Relaxed structures: Sc8Se3S4

One point defect at a time was put into Sc8Se3S4: Sc vacancy (next to 3 S and 2 Se); Se interstitial. The perfect cell has 30 atoms. Its lattice was held, and the atoms relaxed.

A neutral Sc vacancy (next to 3 S and 2 Se) in Sc8Se3S4 (C2/m), 30-atom cell, relaxed in r2SCAN:
29
Lattice="0.011 -5.2941 5.285 0.011 5.2941 5.285 -10.5616 0 -0.0028" pbc="T T T"
S -5.295 -0.002 0.001
Sc -7.847 -0.006 0.079
Sc -5.367 -0.032 2.547
S -7.916 0.072 2.64
Se -5.267 2.624 2.643
Se -0.003 2.624 2.641
Sc -10.464 -0.032 2.734
Sc -7.984 -0.006 5.201
S -7.909 2.64 5.245
Sc -5.317 -2.777 5.266
S -7.912 -2.654 5.321
S -2.633 -2.655 5.28
Sc -10.51 -2.52 5.261
S -10.537 -0.002 5.279
Se -5.26 -0.006 5.283
Sc -10.504 2.517 5.3
S -2.626 2.639 5.289
Sc -5.31 2.775 5.304
Se 0.001 5.288 5.285
Sc -2.531 -0.006 5.365
Sc -0.072 -0.01 7.828
Sc -7.905 -2.603 7.925
Sc -2.624 -2.551 7.927
S -2.624 0.007 7.927
Se -10.438 2.623 7.924
Se -5.371 2.623 7.927
Sc -2.624 2.569 7.927
Sc -5.176 -0.01 8.025
Sc -2.717 -0.006 10.488

A neutral Sc vacancy (next to 3 S and 2 Se) in Sc8Se3S4 (C2/m), 30-atom cell, relaxed in PBEsol:
29
Lattice="0.016 -5.2348 5.2254 0.016 5.2348 5.2254 -10.4498 0 -0.0131" pbc="T T T"
S -5.235 -0.003 -0.004
Sc -7.766 -0.001 0.079
Sc -5.315 -0.029 2.518
S -7.829 0.042 2.603
Se -5.211 2.599 2.608
Se 0.003 2.599 2.61
Sc -10.344 -0.029 2.688
Sc -7.893 -0.001 5.127
Sc -5.248 -2.74 5.203
S -7.823 -2.623 5.238
S -2.6 -2.62 5.217
Sc -10.401 -2.498 5.193
S -10.423 -0.003 5.21
Se -5.2 -0.005 5.219
Sc -10.394 2.495 5.228
S -7.819 2.612 5.193
S -2.593 2.615 5.227
Sc -5.242 2.737 5.239
Se 0.007 5.23 5.225
Sc -2.506 0 5.313
Sc -0.08 -0.005 7.746
Sc -7.813 -2.616 7.828
Sc -2.588 -2.511 7.835
S -2.588 0.013 7.835
Sc -2.588 2.535 7.835
Se -10.291 2.593 7.824
Se -5.336 2.593 7.832
Sc -5.096 -0.005 7.924
Sc -2.671 0 10.356

A neutral Se interstitial in Sc8Se3S4 (C2/m), 30-atom cell, relaxed in r2SCAN:
{"group": "C2/m", "cell": {"a": 10.57, "b": 10.588, "c": 10.562, "beta": 90.13}, "sites": [["S", "2b", 0, 0.5, 0], ["S", "2c", 0, 0, 0.5], ["S", "4e", 0.25, 0.25, 0], ["S", "4f", 0.25, 0.25, 0.5], ["S", "4i", 0.2492, 0, 0.7508], ["Sc", "4g", 0, 0.261, 0], ["Sc", "4h", 0, 0.2376, 0.5], ["Sc", "4i", 0.01, 0, 0.7389], ["Sc", "4i", 0.0105, 0.5, 0.2379], ["Sc", "4i", 0.2386, 0, 0.5096], ["Sc", "4i", 0.2408, 0.5, 0.0086], ["Sc", "8j", 0.2474, 0.2369, 0.7514], ["Se", "2d", 0, 0.5, 0.5], ["Se", "4i", 0.2488, 0, 0.2486], ["Se", "8j", 0.0023, 0.249, 0.2491]]}

A neutral Se interstitial in Sc8Se3S4 (C2/m), 30-atom cell, relaxed in PBEsol:
{"group": "C2/m", "cell": {"a": 10.451, "b": 10.47, "c": 10.45, "beta": 90.25}, "sites": [["S", "2b", 0, 0.5, 0], ["S", "2c", 0, 0, 0.5], ["S", "4e", 0.25, 0.25, 0], ["S", "4f", 0.25, 0.25, 0.5], ["S", "4i", 0.249, 0, 0.7509], ["Sc", "4g", 0, 0.2624, 0], ["Sc", "4h", 0, 0.2379, 0.5], ["Sc", "4i", 0.0091, 0, 0.7372], ["Sc", "4i", 0.0097, 0.5, 0.2384], ["Sc", "4i", 0.2389, 0, 0.509], ["Sc", "4i", 0.2395, 0.5, 0.0079], ["Sc", "8j", 0.2476, 0.2378, 0.7515], ["Se", "2d", 0, 0.5, 0.5], ["Se", "4i", 0.2489, 0, 0.2488], ["Se", "8j", 0.0021, 0.2489, 0.249]]}
